Trigonal Hf2P2BrCl from first principles

Hf2P2BrCl was built from HfPCl (P3m1; itself made from ZrSe2 by substitution) by making a 1 + 1 superlattice of Cl and Br (0001) planes.

Method
Structure relaxed by PBE+D3(BJ) in the program VASP. Also run on that structure: G0W0@PBE (ABINIT) and r2SCAN (Quantum ESPRESSO). Relaxed separately: the machine-learned potential PET-OMAD-S+D3(BJ).

Computing times, on virtual CPUs of a shared server
Method | k-points | One run
PBE+D3(BJ) (VASP) | 8×8×2 | not given
r2SCAN (Quantum ESPRESSO) | 8×8×2 | 5.9 min on 2 CPUs
HSE06 (PySCF) | 5×5×1 | not given
G0W0@PBE (ABINIT) | 4×4×1 | not given
PET-OMAD-S+D3(BJ) | n/a | under 1 s on 1 CPU
One run is the wall time to compute the 6-atom cell from scratch, at fixed geometry with those k-points, plus any analysis of its bands, orbitals and charges, which differs between methods.

The G0W0@PBE gap is rough, as its k-mesh is coarse. The formation energy's elemental references include the Br2 molecule and orthorhombic P. In PBE+D3(BJ), the conduction edge lies off the points of symmetry and was only roughly located, which at times puts the electron mass 10% or more off.

Structure
The crystal is trigonal (P3m1). Its primitive cell in POSCAR format:
Hf2P2BrCl
1.0
3.6642 0 0
-1.8321 3.1733 0
0 0 12.0276
P Br Cl Hf
2 1 1 2
Direct
0.6667 0.3333 0.1171
0.6667 0.3333 0.6267
0 0 0.3622
0 0 0.8676
0.3333 0.6667 0.0081
0.3333 0.6667 0.5184

Properties
Property | Method and value
Band gap (eV) | PBE+D3(BJ) gives 1.72, G0W0@PBE gives 2.42, r2SCAN gives 1.94
Formation energy (eV/atom) | PBE+D3(BJ) gives −1.088, PET-OMAD-S+D3(BJ) gives −1.083
Volume per atom (Å³) | PBE+D3(BJ) gives 23.31, PET-OMAD-S+D3(BJ) gives 21.91
Bulk modulus (GPa) | PBE+D3(BJ) gives 33, PET-OMAD-S+D3(BJ) gives 37
Harmonic-mean electron mass (m_e) | PBE+D3(BJ) gives 0.939
Harmonic-mean hole mass (m_e) | PBE+D3(BJ) gives 1.84

In PBE+D3(BJ) the gap is indirect; the valence edge is mainly Hf d, P p and Br p; the conduction edge is mainly Hf d.

Stability
At 0 K, PBE+D3(BJ) finds a vibration that is very soft or unstable.